InLiSe (C2/m)

InLiSe was built from InCuO (C2/m; itself made from Cu2O by substitution) by replacing Cu by Li, then replacing O by Se.

Structure relaxed by PBEsol in the program VASP. Relaxed separately: the machine-learned potential MACE-MPA-0.

Computing times, on virtual CPUs of a shared server
Method | k-points | One run
PBEsol (VASP) | 6×6×3 | 2.7 min on 4 CPUs
MACE-MPA-0 | n/a | under 1 s on 1 CPU
One run is the wall time to compute the 12-atom cell from scratch, at fixed geometry with those k-points, plus any analysis of its bands, orbitals and charges, which differs between methods.

An atom moved by 1.1 Å as the cell relaxed, so its bonds may not be those that it was built with. The cell's proportions changed by 56% as it relaxed. A machine-learned potential finds that this structure, once disturbed, distorts and gains at least 189 meV per atom. The density of states is a broadened average over interpolated bands, and can be 20% or more from the value at the Fermi level itself.

data_InLiSe
_symmetry_space_group_name_H-M 'C2/m'
_symmetry_Int_Tables_number 12
_cell_length_a 6.51
_cell_length_b 8.735
_cell_length_c 10.978
_cell_angle_alpha 90
_cell_angle_beta 94.84
_cell_angle_gamma 90
loop_
_atom_site_label
_atom_site_fract_x
_atom_site_fract_y
_atom_site_fract_z
Se1 0.239 0 0.0922
Se2 0.2231 0 0.6802
Li1 0.25 0.25 0
Li2 0.6158 0 0.118
In1 0.3648 0 0.3393
In2 0.25 0.25 0.5

At 0 K, MACE-MPA-0 finds it unstable, with imaginary vibration at the zone centre (down to 167i cm⁻¹).

Property | Method and value
Formation energy (eV/atom) | PBEsol gives −0.498, MACE-MPA-0 gives −0.510
Volume per atom (Å³) | PBEsol gives 25.92, MACE-MPA-0 gives 28.60
Density of states within 0.4 eV of E_F (states/eV per atom) | PBEsol gives 0.15

It has no band gap in PBEsol, and the states at the Fermi level are mainly In p, In s and Se p.